Relaxed structures: Sr2SeTe

The crystal structure of Sr2SeTe was changed from R-3m to P4/mmm or R3m. The composition was held, and the atoms and the lattice relaxed within each structure's symmetry.

Sr2SeTe (R-3m), relaxed in r2SCAN (VASP):
{"group": "R-3m", "cell": {"a": 4.585, "c": 22.553}, "sites": [["Se", "3b", 0, 0, 0.5], ["Sr", "6c", 0, 0, 0.2449], ["Te", "3a", 0, 0, 0]]}

Sr2SeTe (R-3m), relaxed in SG4 (VASP):
{"group": "R-3m", "cell": {"a": 4.522, "c": 22.264}, "sites": [["Se", "3b", 0, 0, 0.5], ["Sr", "6c", 0, 0, 0.2448], ["Te", "3a", 0, 0, 0]]}

Sr2SeTe (P4/mmm), relaxed in r2SCAN (VASP):
{"group": "P4/mmm", "cell": {"a": 4.604, "c": 6.511}, "sites": [["Se", "1c", 0.5, 0.5, 0], ["Sr", "1a", 0, 0, 0], ["Sr", "1d", 0.5, 0.5, 0.5], ["Te", "1b", 0, 0, 0.5]]}

Sr2SeTe (P4/mmm), relaxed in SG4 (VASP):
{"group": "P4/mmm", "cell": {"a": 4.541, "c": 6.425}, "sites": [["Se", "1c", 0.5, 0.5, 0], ["Sr", "1a", 0, 0, 0], ["Sr", "1d", 0.5, 0.5, 0.5], ["Te", "1b", 0, 0, 0.5]]}

Sr2SeTe (R3m), relaxed in r2SCAN (VASP):
{"group": "R3m", "cell": {"a": 4.505, "c": 23.555}, "sites": [["Se", "3a", 0, 0, 0.5907], ["Sr", "3a", 0, 0, 0.1781], ["Sr", "3a", 0, 0, 0], ["Te", "3a", 0, 0, 0.4211]]}

Sr2SeTe (R3m), relaxed in PBEsol (VASP):
{"group": "R3m", "cell": {"a": 4.445, "c": 23.261}, "sites": [["Se", "3a", 0, 0, 0.4095], ["Sr", "3a", 0, 0, 0.0001], ["Sr", "3a", 0, 0, 0.8218], ["Te", "3a", 0, 0, 0.5787]]}

Sr2SeTe (R3m), relaxed in SG4 (VASP):
{"group": "R3m", "cell": {"a": 4.441, "c": 23.272}, "sites": [["Se", "3a", 0, 0, 0.5904], ["Sr", "3a", 0, 0, 0.1783], ["Sr", "3a", 0, 0, 0.9999], ["Te", "3a", 0, 0, 0.4213]]}
